Relaxed structures: Rb2CdGe

In Rb2CdGe, one Ge atom in 8 was replaced by P, As or Sn. All runs used one cell of 32 atoms, in which the atoms and the lattice relaxed.

Rb2CdGe (Cmcm), relaxed in r2SCAN:
{"group": "Cmcm", "cell": {"a": 11.014, "b": 8.359, "c": 6.491}, "sites": [["Cd", "4a", 0, 0, 0], ["Ge", "4c", 0, 0.2436, 0.75], ["Rb", "8g", 0.1689, 0.3607, 0.25]]}

Rb2CdGe (Cmcm), relaxed in HSE03:
{"group": "Cmcm", "cell": {"a": 11.133, "b": 8.385, "c": 6.599}, "sites": [["Cd", "4a", 0, 0, 0], ["Ge", "4c", 0, 0.2433, 0.75], ["Rb", "8g", 0.1701, 0.3604, 0.25]]}

P substituting for Ge in Rb2CdGe (Cmcm), 1 in 8, relaxed in r2SCAN:
{"group": "Amm2", "cell": {"a": 10.968, "b": 12.717, "c": 16.908}, "sites": [["Cd", "4d", 0, 0.1241, 0.8761], ["Cd", "4d", 0, 0.1261, 0.3763], ["Cd", "4e", 0.5, 0.122, 0.1233], ["Cd", "4e", 0.5, 0.1245, 0.6221], ["Ge", "2a", 0, 0, 0.2546], ["Ge", "2a", 0, 0, 0.7533], ["Ge", "2b", 0.5, 0, 0.4994], ["Ge", "4d", 0, 0.248, 0.9987], ["Ge", "4e", 0.5, 0.2466, 0.2436], ["P", "2b", 0.5, 0, 0.0026], ["Rb", "4c", 0.1699, 0, 0.5561], ["Rb", "4c", 0.1743, 0, 0.057], ["Rb", "4c", 0.3308, 0, 0.308], ["Rb", "4c", 0.3316, 0, 0.8048], ["Rb", "8f", 0.1675, 0.2496, 0.6952], ["Rb", "8f", 0.3313, 0.2485, 0.9444]]}

P substituting for Ge in Rb2CdGe (Cmcm), 1 in 8, relaxed in PBEsol:
{"group": "Amm2", "cell": {"a": 10.83, "b": 12.567, "c": 16.721}, "sites": [["Cd", "4d", 0, 0.124, 0.8758], ["Cd", "4d", 0, 0.126, 0.3761], ["Cd", "4e", 0.5, 0.1227, 0.1233], ["Cd", "4e", 0.5, 0.1248, 0.6225], ["Ge", "2a", 0, 0, 0.2527], ["Ge", "2a", 0, 0, 0.7513], ["Ge", "2b", 0.5, 0, 0.4983], ["Ge", "4d", 0, 0.248, 0], ["Ge", "4e", 0.5, 0.2465, 0.2456], ["P", "2b", 0.5, 0, 0.0024], ["Rb", "4c", 0.171, 0, 0.5557], ["Rb", "4c", 0.1747, 0, 0.0563], ["Rb", "4c", 0.3294, 0, 0.3071], ["Rb", "4c", 0.3302, 0, 0.8045], ["Rb", "8f", 0.1688, 0.2498, 0.6954], ["Rb", "8f", 0.3301, 0.2488, 0.945]]}

P substituting for Ge in Rb2CdGe (Cmcm), 1 in 8, relaxed in HSE06:
{"group": "Amm2", "cell": {"a": 11.05, "b": 12.905, "c": 16.898}, "sites": [["Cd", "4d", 0, 0.1239, 0.8761], ["Cd", "4d", 0, 0.1258, 0.3762], ["Cd", "4e", 0.5, 0.1228, 0.1235], ["Cd", "4e", 0.5, 0.1244, 0.6222], ["Ge", "2a", 0, 0, 0.254], ["Ge", "2a", 0, 0, 0.7531], ["Ge", "2b", 0.5, 0, 0.4993], ["Ge", "4d", 0, 0.2482, 0.9986], ["Ge", "4e", 0.5, 0.2471, 0.2438], ["P", "2b", 0.5, 0, 0.005], ["Rb", "4c", 0.1701, 0, 0.556], ["Rb", "4c", 0.1738, 0, 0.0568], ["Rb", "4c", 0.33, 0, 0.3075], ["Rb", "4c", 0.3302, 0, 0.8051], ["Rb", "8f", 0.1678, 0.2495, 0.6952], ["Rb", "8f", 0.3299, 0.2499, 0.9441]]}

As substituting for Ge in Rb2CdGe (Cmcm), 1 in 8, relaxed in r2SCAN:
{"group": "Amm2", "cell": {"a": 10.987, "b": 12.735, "c": 16.954}, "sites": [["As", "2b", 0.5, 0, 0.9994], ["Cd", "4d", 0, 0.1242, 0.8758], ["Cd", "4d", 0, 0.126, 0.3762], ["Cd", "4e", 0.5, 0.1231, 0.1255], ["Cd", "4e", 0.5, 0.1245, 0.6224], ["Ge", "2a", 0, 0, 0.2548], ["Ge", "2a", 0, 0, 0.7534], ["Ge", "2b", 0.5, 0, 0.4999], ["Ge", "4d", 0, 0.2482, 0.9983], ["Ge", "4e", 0.5, 0.2483, 0.2447], ["Rb", "4c", 0.1697, 0, 0.5561], ["Rb", "4c", 0.1727, 0, 0.0568], ["Rb", "4c", 0.3307, 0, 0.3082], ["Rb", "4c", 0.3307, 0, 0.8035], ["Rb", "8f", 0.1676, 0.2498, 0.6952], ["Rb", "8f", 0.3308, 0.2497, 0.9442]]}

As substituting for Ge in Rb2CdGe (Cmcm), 1 in 8, relaxed in PBEsol:
{"group": "Amm2", "cell": {"a": 10.851, "b": 12.579, "c": 16.767}, "sites": [["As", "2b", 0.5, 0, 0.9987], ["Cd", "4d", 0, 0.1241, 0.8758], ["Cd", "4d", 0, 0.126, 0.3762], ["Cd", "4e", 0.5, 0.1239, 0.1253], ["Cd", "4e", 0.5, 0.1246, 0.6225], ["Ge", "2a", 0, 0, 0.2532], ["Ge", "2a", 0, 0, 0.7517], ["Ge", "2b", 0.5, 0, 0.4985], ["Ge", "4d", 0, 0.2481, 0.9998], ["Ge", "4e", 0.5, 0.2484, 0.2466], ["Rb", "4c", 0.1708, 0, 0.5556], ["Rb", "4c", 0.1732, 0, 0.0563], ["Rb", "4c", 0.3295, 0, 0.8035], ["Rb", "4c", 0.3295, 0, 0.307], ["Rb", "8f", 0.1688, 0.2497, 0.6956], ["Rb", "8f", 0.3296, 0.2499, 0.9446]]}

As substituting for Ge in Rb2CdGe (Cmcm), 1 in 8, relaxed in HSE06:
{"group": "Amm2", "cell": {"a": 11.073, "b": 12.925, "c": 16.948}, "sites": [["As", "2b", 0.5, 0, 0.0014], ["Cd", "4d", 0, 0.1241, 0.8756], ["Cd", "4d", 0, 0.1256, 0.3759], ["Cd", "4e", 0.5, 0.1237, 0.1259], ["Cd", "4e", 0.5, 0.1243, 0.6228], ["Ge", "2a", 0, 0, 0.2541], ["Ge", "2a", 0, 0, 0.753], ["Ge", "2b", 0.5, 0, 0.5002], ["Ge", "4d", 0, 0.2484, 0.998], ["Ge", "4e", 0.5, 0.2487, 0.245], ["Rb", "4c", 0.1698, 0, 0.5559], ["Rb", "4c", 0.1721, 0, 0.0563], ["Rb", "4c", 0.3292, 0, 0.8039], ["Rb", "4c", 0.3298, 0, 0.308], ["Rb", "8f", 0.168, 0.2498, 0.695], ["Rb", "8f", 0.3296, 0.2493, 0.4442]]}

Sn substituting for Ge in Rb2CdGe (Cmcm), 1 in 8, relaxed in r2SCAN:
{"group": "Amm2", "cell": {"a": 11.063, "b": 13.058, "c": 16.816}, "sites": [["Cd", "4d", 0, 0.1247, 0.3745], ["Cd", "4d", 0, 0.1253, 0.8742], ["Cd", "4e", 0.5, 0.124, 0.6254], ["Cd", "4e", 0.5, 0.1314, 0.1303], ["Ge", "2a", 0, 0, 0.2534], ["Ge", "2a", 0, 0, 0.7534], ["Ge", "2b", 0.5, 0, 0.5039], ["Ge", "4d", 0, 0.2496, 0.4953], ["Ge", "4e", 0.5, 0.2444, 0.7498], ["Rb", "4c", 0.165, 0, 0.0548], ["Rb", "4c", 0.1685, 0, 0.5548], ["Rb", "4c", 0.3288, 0, 0.8027], ["Rb", "4c", 0.3306, 0, 0.3048], ["Rb", "8f", 0.1691, 0.2499, 0.6944], ["Rb", "8f", 0.3296, 0.2476, 0.4441], ["Sn", "2b", 0.5, 0, 0.0019]]}

Sn substituting for Ge in Rb2CdGe (Cmcm), 1 in 8, relaxed in PBEsol:
{"group": "Amm2", "cell": {"a": 10.923, "b": 12.883, "c": 16.648}, "sites": [["Cd", "4d", 0, 0.1248, 0.3745], ["Cd", "4d", 0, 0.1252, 0.8743], ["Cd", "4e", 0.5, 0.124, 0.6254], ["Cd", "4e", 0.5, 0.1308, 0.1302], ["Ge", "2a", 0, 0, 0.2519], ["Ge", "2a", 0, 0, 0.7518], ["Ge", "2b", 0.5, 0, 0.5023], ["Ge", "4d", 0, 0.2496, 0.497], ["Ge", "4e", 0.5, 0.2446, 0.7512], ["Rb", "4c", 0.1665, 0, 0.0546], ["Rb", "4c", 0.1697, 0, 0.5544], ["Rb", "4c", 0.3276, 0, 0.8023], ["Rb", "4c", 0.3294, 0, 0.3045], ["Rb", "8f", 0.1703, 0.2499, 0.6948], ["Rb", "8f", 0.3285, 0.2478, 0.4446], ["Sn", "2b", 0.5, 0, 0.9998]]}

Sn substituting for Ge in Rb2CdGe (Cmcm), 1 in 8, relaxed in HSE03:
{"group": "Amm2", "cell": {"a": 11.183, "b": 13.268, "c": 16.87}, "sites": [["Cd", "4d", 0, 0.1248, 0.3746], ["Cd", "4d", 0, 0.1253, 0.8742], ["Cd", "4e", 0.5, 0.124, 0.6253], ["Cd", "4e", 0.5, 0.131, 0.1301], ["Ge", "2a", 0, 0, 0.2537], ["Ge", "2a", 0, 0, 0.7535], ["Ge", "2b", 0.5, 0, 0.504], ["Ge", "4d", 0, 0.2497, 0.4953], ["Ge", "4e", 0.5, 0.2447, 0.7494], ["Rb", "4c", 0.1666, 0, 0.0546], ["Rb", "4c", 0.1698, 0, 0.5548], ["Rb", "4c", 0.3278, 0, 0.8024], ["Rb", "4c", 0.3292, 0, 0.3049], ["Rb", "8f", 0.1703, 0.25, 0.6947], ["Rb", "8f", 0.3286, 0.2485, 0.4443], ["Sn", "2b", 0.5, 0, 0.0014]]}

Sn substituting for Ge in Rb2CdGe (Cmcm), 1 in 8, relaxed in HSE06:
{"group": "Amm2", "cell": {"a": 11.175, "b": 13.247, "c": 16.848}, "sites": [["Cd", "4d", 0, 0.1248, 0.3746], ["Cd", "4d", 0, 0.1252, 0.8742], ["Cd", "4e", 0.5, 0.1241, 0.6253], ["Cd", "4e", 0.5, 0.131, 0.1301], ["Ge", "2a", 0, 0, 0.2538], ["Ge", "2a", 0, 0, 0.7536], ["Ge", "2b", 0.5, 0, 0.5041], ["Ge", "4d", 0, 0.2497, 0.4952], ["Ge", "4e", 0.5, 0.2447, 0.7493], ["Rb", "4c", 0.1664, 0, 0.0547], ["Rb", "4c", 0.1696, 0, 0.5549], ["Rb", "4c", 0.328, 0, 0.8025], ["Rb", "4c", 0.3294, 0, 0.305], ["Rb", "8f", 0.1701, 0.25, 0.6946], ["Rb", "8f", 0.3288, 0.2484, 0.4442], ["Sn", "2b", 0.5, 0, 0.0016]]}
